Relaxed structures: BaSrTi2O6

The Sr and Ba atoms of BaSrTi2O6 were arranged in different patterns on the sites that they share. All patterns used one cell of 20 atoms with 4 of these sites, and the atoms and the lattice relaxed.

BaSrTi2O6 (P4/mmm), P4/mmm order with 33% unlike pairs, relaxed in PBEsol (Quantum ESPRESSO):
{"group": "P4/mmm", "cell": {"a": 3.931, "c": 7.856}, "sites": [["Ba", "1b", 0, 0, 0.5], ["O", "1c", 0.5, 0.5, 0], ["O", "1d", 0.5, 0.5, 0.5], ["O", "4i", 0, 0.5, 0.2419], ["Sr", "1a", 0, 0, 0], ["Ti", "2h", 0.5, 0.5, 0.2452]]}

BaSrTi2O6 (P4/mmm), P4/mmm order with 67% unlike pairs, relaxed in PBEsol (Quantum ESPRESSO):
{"group": "P4/mmm", "cell": {"a": 5.561, "c": 3.926}, "sites": [["Ba", "1d", 0.5, 0.5, 0.5], ["O", "2e", 0, 0.5, 0.5], ["O", "4j", 0.2462, 0.2462, 0], ["Sr", "1b", 0, 0, 0.5], ["Ti", "2f", 0, 0.5, 0]]}
